Relaxed structures: CdHg2ZnTe4

In CdHg2ZnTe4, every Zn atom was replaced by Be, Mg or Sn. Each began in the structure of CdHg2ZnTe4, and the atoms and the lattice relaxed within its symmetry.

CdHg2ZnTe4 (I-4), relaxed in vdW-DF-cx (VASP):
{"group": "I-4", "cell": {"a": 6.42, "c": 12.844}, "sites": [["Cd", "2b", 0, 0, 0.5], ["Hg", "2a", 0, 0, 0], ["Hg", "2c", 0, 0.5, 0.25], ["Te", "8g", 0.2363, 0.2621, 0.6301], ["Zn", "2d", 0, 0.5, 0.75]]}

CdHg2ZnTe4 (I-4), relaxed in r2SCAN+D3(BJ)-ATM (our DFT code):
{"group": "I-4", "cell": {"a": 6.418, "c": 12.837}, "sites": [["Cd", "2b", 0, 0, 0.5], ["Hg", "2a", 0, 0, 0], ["Hg", "2c", 0, 0.5, 0.25], ["Te", "8g", 0.2364, 0.2624, 0.6302], ["Zn", "2d", 0, 0.5, 0.75]]}

CdHg2ZnTe4 (I-4), relaxed in CAM-B3LYP (our DFT code):
{"group": "I-4", "cell": {"a": 6.463, "c": 12.93}, "sites": [["Cd", "2b", 0, 0, 0.5], ["Hg", "2a", 0, 0, 0], ["Hg", "2c", 0, 0.5, 0.25], ["Te", "8g", 0.2382, 0.2611, 0.6297], ["Zn", "2d", 0, 0.5, 0.75]]}

CdHg2ZnTe4 (I-4), relaxed in rev-vdW-DF2 (CP2K):
{"group": "I-4", "cell": {"a": 6.531, "c": 13.061}, "sites": [["Cd", "2b", 0, 0, 0.5], ["Hg", "2a", 0, 0, 0], ["Hg", "2c", 0, 0.5, 0.25], ["Te", "8g", 0.2357, 0.2623, 0.6302], ["Zn", "2d", 0, 0.5, 0.75]]}

CdHg2BeTe4 (I-4), relaxed in SG4 (VASP):
{"group": "I-4", "cell": {"a": 6.264, "c": 12.504}, "sites": [["Be", "2d", 0, 0.5, 0.75], ["Cd", "2b", 0, 0, 0.5], ["Hg", "2a", 0, 0, 0], ["Hg", "2c", 0, 0.5, 0.25], ["Te", "8g", 0.2228, 0.2761, 0.636]]}

CdHg2BeTe4 (I-4), relaxed in r2SCAN+D3(BJ)-ATM (our DFT code):
{"group": "I-4", "cell": {"a": 6.301, "c": 12.555}, "sites": [["Be", "2d", 0, 0.5, 0.75], ["Cd", "2b", 0, 0, 0.5], ["Hg", "2a", 0, 0, 0], ["Hg", "2c", 0, 0.5, 0.25], ["Te", "8g", 0.2228, 0.2758, 0.6357]]}

CdHg2BeTe4 (I-4), relaxed in CAM-B3LYP (our DFT code):
{"group": "I-4", "cell": {"a": 6.334, "c": 12.635}, "sites": [["Be", "2d", 0, 0.5, 0.75], ["Cd", "2b", 0, 0, 0.5], ["Hg", "2a", 0, 0, 0], ["Hg", "2c", 0, 0.5, 0.25], ["Te", "8g", 0.2241, 0.275, 0.6354]]}

CdHg2MgTe4 (I-4), relaxed in PBEsol (our DFT code):
{"group": "I-4", "cell": {"a": 6.48, "c": 12.999}, "sites": [["Cd", "2b", 0, 0, 0.5], ["Hg", "2a", 0, 0, 0], ["Hg", "2c", 0, 0.5, 0.25], ["Mg", "2d", 0, 0.5, 0.75], ["Te", "8g", 0.2474, 0.2513, 0.6256]]}

CdHg2MgTe4 (I-4), relaxed in SG4 (VASP):
{"group": "I-4", "cell": {"a": 6.481, "c": 13.001}, "sites": [["Cd", "2b", 0, 0, 0.5], ["Hg", "2a", 0, 0, 0], ["Hg", "2c", 0, 0.5, 0.25], ["Mg", "2d", 0, 0.5, 0.75], ["Te", "8g", 0.2474, 0.2518, 0.6258]]}

CdHg2MgTe4 (I-4), relaxed in r2SCAN+D3(BJ)-ATM (our DFT code):
{"group": "I-4", "cell": {"a": 6.502, "c": 13.046}, "sites": [["Cd", "2b", 0, 0, 0.5], ["Hg", "2a", 0, 0, 0], ["Hg", "2c", 0, 0.5, 0.25], ["Mg", "2d", 0, 0.5, 0.75], ["Te", "8g", 0.2459, 0.2528, 0.6263]]}

CdHg2MgTe4 (I-4), relaxed in CAM-B3LYP (our DFT code):
{"group": "I-4", "cell": {"a": 6.538, "c": 13.106}, "sites": [["Cd", "2b", 0, 0, 0.5], ["Hg", "2a", 0, 0, 0], ["Hg", "2c", 0, 0.5, 0.25], ["Mg", "2d", 0, 0.5, 0.75], ["Te", "8g", 0.2461, 0.253, 0.6263]]}

CdHg2SnTe4 (I-4), relaxed in PBEsol (our DFT code):
{"group": "I-4", "cell": {"a": 6.663, "c": 13.313}, "sites": [["Cd", "2b", 0, 0, 0.5], ["Hg", "2a", 0, 0, 0], ["Hg", "2c", 0, 0.5, 0.25], ["Sn", "2d", 0, 0.5, 0.75], ["Te", "8g", 0.2348, 0.7359, 0.3819]]}

CdHg2SnTe4 (I-4), relaxed in vdW-DF-cx (VASP):
{"group": "I-4", "cell": {"a": 6.695, "c": 13.377}, "sites": [["Cd", "2b", 0, 0, 0.5], ["Hg", "2a", 0, 0, 0], ["Hg", "2c", 0, 0.5, 0.25], ["Sn", "2d", 0, 0.5, 0.75], ["Te", "8g", 0.2351, 0.7368, 0.3817]]}

CdHg2SnTe4 (I-4), relaxed in SG4 (VASP):
{"group": "I-4", "cell": {"a": 6.667, "c": 13.32}, "sites": [["Cd", "2b", 0, 0, 0.5], ["Hg", "2a", 0, 0, 0], ["Hg", "2c", 0, 0.5, 0.25], ["Sn", "2d", 0, 0.5, 0.75], ["Te", "8g", 0.2351, 0.7359, 0.3818]]}

CdHg2SnTe4 (I-4), relaxed in r2SCAN+D3(BJ)-ATM (our DFT code):
{"group": "I-4", "cell": {"a": 6.708, "c": 13.377}, "sites": [["Cd", "2b", 0, 0, 0.5], ["Hg", "2a", 0, 0, 0], ["Hg", "2c", 0, 0.5, 0.25], ["Sn", "2d", 0, 0.5, 0.75], ["Te", "8g", 0.234, 0.7352, 0.3821]]}

CdHg2SnTe4 (I-4), relaxed in CAM-B3LYP (our DFT code):
{"group": "I-4", "cell": {"a": 6.759, "c": 13.453}, "sites": [["Cd", "2b", 0, 0, 0.5], ["Hg", "2a", 0, 0, 0], ["Hg", "2c", 0, 0.5, 0.25], ["Sn", "2d", 0, 0.5, 0.75], ["Te", "8g", 0.2334, 0.734, 0.3823]]}

CdHg2SnTe4 (I-4), relaxed in HSE06 (our DFT code):
{"group": "I-4", "cell": {"a": 6.737, "c": 13.42}, "sites": [["Cd", "2b", 0, 0, 0.5], ["Hg", "2a", 0, 0, 0], ["Hg", "2c", 0, 0.5, 0.25], ["Sn", "2d", 0, 0.5, 0.75], ["Te", "8g", 0.2347, 0.7347, 0.3819]]}

CdHg2SnTe4 (I-4), relaxed in rev-vdW-DF2 (CP2K):
{"group": "I-4", "cell": {"a": 6.815, "c": 13.616}, "sites": [["Cd", "2b", 0, 0, 0.5], ["Hg", "2a", 0, 0, 0], ["Hg", "2c", 0, 0.5, 0.25], ["Sn", "2d", 0, 0.5, 0.75], ["Te", "8g", 0.2349, 0.7369, 0.3817]]}

CdHg2SnTe4 (I-4), held on the lattice of CdHg2ZnTe4, relaxed in r2SCAN (our DFT code):
{"group": "I-4", "cell": {"a": 6.449, "c": 12.898}, "sites": [["Cd", "2b", 0, 0, 0.5], ["Hg", "2a", 0, 0, 0], ["Hg", "2c", 0, 0.5, 0.25], ["Sn", "2d", 0, 0.5, 0.75], ["Te", "8g", 0.2343, 0.7359, 0.3821]]}

CdHg2SnTe4 (I-4), held on the lattice of CdHg2ZnTe4, relaxed in PBEsol (our DFT code):
{"group": "I-4", "cell": {"a": 6.387, "c": 12.784}, "sites": [["Cd", "2b", 0, 0, 0.5], ["Hg", "2a", 0, 0, 0], ["Hg", "2c", 0, 0.5, 0.25], ["Sn", "2d", 0, 0.5, 0.75], ["Te", "8g", 0.2344, 0.7364, 0.3821]]}

CdHg2SnTe4 (I-4), held on the lattice of CdHg2ZnTe4, relaxed in SG4 (VASP):
{"group": "I-4", "cell": {"a": 6.389, "c": 12.788}, "sites": [["Cd", "2b", 0, 0, 0.5], ["Hg", "2a", 0, 0, 0], ["Hg", "2c", 0, 0.5, 0.25], ["Sn", "2d", 0, 0.5, 0.75], ["Te", "8g", 0.2347, 0.7364, 0.3821]]}

CdHg2SnTe4 (I-4), held on the lattice of CdHg2ZnTe4, relaxed in r2SCAN+D3(BJ)-ATM (our DFT code):
{"group": "I-4", "cell": {"a": 6.418, "c": 12.837}, "sites": [["Cd", "2b", 0, 0, 0.5], ["Hg", "2a", 0, 0, 0], ["Hg", "2c", 0, 0.5, 0.25], ["Sn", "2d", 0, 0.5, 0.75], ["Te", "8g", 0.2342, 0.736, 0.3822]]}

CdHg2SnTe4 (I-4), held on the lattice of CdHg2ZnTe4, relaxed in CAM-B3LYP (our DFT code):
{"group": "I-4", "cell": {"a": 6.463, "c": 12.93}, "sites": [["Cd", "2b", 0, 0, 0.5], ["Hg", "2a", 0, 0, 0], ["Hg", "2c", 0, 0.5, 0.25], ["Sn", "2d", 0, 0.5, 0.75], ["Te", "8g", 0.233, 0.7344, 0.3827]]}

CdHg2SnTe4 (I-4), held on the lattice of CdHg2ZnTe4, relaxed in HSE06 (our DFT code):
{"group": "I-4", "cell": {"a": 6.454, "c": 12.916}, "sites": [["Cd", "2b", 0, 0, 0.5], ["Hg", "2a", 0, 0, 0], ["Hg", "2c", 0, 0.5, 0.25], ["Sn", "2d", 0, 0.5, 0.75], ["Te", "8g", 0.2341, 0.7349, 0.3822]]}
